LiNaPb2Br5Cl (P1)

This crystal was built from LiAgPb2Cl6 (R3) by replacing Ag by Na, then replacing 83.3% of the Cl by Br in an ordered pattern.

How was it computed?
Structure relaxed by HSE06 in the program VASP. Relaxed separately: r2SCAN (VASP) and the machine-learned potential PET-OMat-S+D3(BJ).

Computing times, on virtual CPUs of a shared Intel Xeon server
Method | k-points | One run
HSE06 (VASP) | 2×2×2 | not given
r2SCAN (VASP) | 5×5×5 | not given
TASK (GPAW) | 5×5×5 | 8.1 min on 8 CPUs
PET-OMat-S+D3(BJ) | n/a | under 1 s on 1 CPU
One run is the wall time to compute the 10-atom cell from scratch, at fixed geometry with those k-points, plus any analysis of its bands, orbitals and charges, which differs between methods. Semilocal runs correct the energies, forces and stresses of HSE06 (VASP) for a coarse k-mesh, and a single run's time leaves them out.

Spin-orbit coupling is left out of the properties listed below, though the crystal holds Pb. The formation energy's elemental references include the Br2 molecule. The HSE06 k-mesh is coarse, which can put its gap about 0.05 eV off.

What does the calculation predict?
Band gap (eV): HSE06 gives 4.02, r2SCAN gives 3.66
Formation energy (eV/atom): HSE06 gives −1.345, r2SCAN gives −1.483, PET-OMat-S+D3(BJ) gives −1.459
Volume per atom (Å³): HSE06 gives 31.34, r2SCAN gives 30.62, PET-OMat-S+D3(BJ) gives 29.80
Bulk modulus (GPa): PET-OMat-S+D3(BJ) gives 21
Harmonic-mean electron mass (m_e): r2SCAN gives 1.150
Harmonic-mean hole mass (m_e): r2SCAN gives 1.34

In HSE06 the gap is indirect; the valence edge is mainly Br p and Pb s; the conduction edge is mainly Pb p.

What is known of its stability?
At 0 K, PET-OMat-S+D3(BJ) finds no imaginary vibration in a supercell of 80 atoms.

Where are the atoms?
The crystal is triclinic (P1). Its primitive cell in extended XYZ format, in Å:
10
Lattice="3.7727 2.1021 6.6076 -3.6497 2.0889 6.5417 0.05 -4.3143 6.6154" pbc="T T T"
Li -3.504 -2.162 13.001
Br -0.827 -2.174 7.935
Br -1.285 1.804 7.883
Br 2.361 0.201 7.929
Br 1.075 2.266 11.276
Br 1.611 -2.017 11.34
Cl -2.455 -0.464 11.248
Na -0.027 -0.067 9.935
Pb 0.132 -0.077 15.861
Pb 0.102 -0.092 6.007